Crystal record: AuAsTe (Cm)

The starting structure is a calculated one from the Alexandria database (agm002069418).

Method
Structure relaxed by r2SCAN+D3(BJ) in our DFT code. Relaxed separately: the hybrid HSE06+D3(BJ) (our DFT code), rVV10 (our DFT code) and LDA (GPAW).

Computing times, on virtual CPUs of a shared AMD EPYC server
Method | k-points | One run
r2SCAN+D3(BJ) (our DFT code) | 7×7×6 | 1.8 min on 1 CPU
r2SCAN+D3(BJ) (VASP) | 7×7×6 | not given
rVV10 (our DFT code) | 7×7×6 | 81 s on 1 CPU
LDA (GPAW) | 7×7×6 | not given
TM (VASP) | 7×7×6 | not given
MS2 (GPAW) | 7×7×6 | not given
HSE06+D3(BJ) (our DFT code) | 6×6×5 | 83 s on 4 CPUs
One run is the wall time to compute the 6-atom cell from scratch, at fixed geometry with those k-points, plus any analysis of its bands, orbitals and charges, which differs between methods.

HSE06+D3(BJ) (our DFT code): In tests on layered crystals, this functional made a layer's own lattice about 1% too small, and put the layers about 3% too close. HSE06+D3(BJ) tends to make a metal's bands too wide and its moments too large, so a GGA is often nearer to measurement. The density of states is a broadened average over interpolated bands, and can be 20% or more from the value at the Fermi level itself.

Structure
{"space_group": "Cm (No. 8)", "abc_angstrom": [7.909, 6.199, 6.311], "angles": [90, 108.75, 90], "sites": [["As", "4b", 0.3202, 0.1993, 0.2615], ["Te", "4b", 0.1698, 0.2463, 0.686], ["Au", "4b", 0.0011, 0.2498, 0.9985]]}

Properties
Property | r2SCAN+D3(BJ) | HSE06+D3(BJ) | rVV10 | LDA
Formation energy (eV/atom) | 0.003 | 0.055 | 0.007 | n/a
Volume per atom (Å³) | 24.42 | 22.73 | 26.13 | 23.12
Bulk modulus (GPa) | n/a | 56 | 40 | n/a
Density of states at E_F (states/eV per atom) | 0.31 | 0.26 | 0.36 | 0.35
Highest phonon at Γ (cm⁻¹) | 219 | 231 | 196 | n/a

It has no band gap in r2SCAN+D3(BJ). It has none in HSE06+D3(BJ) either.

Stability
At 0 K, r2SCAN+D3(BJ) finds no imaginary vibration at the zone centre.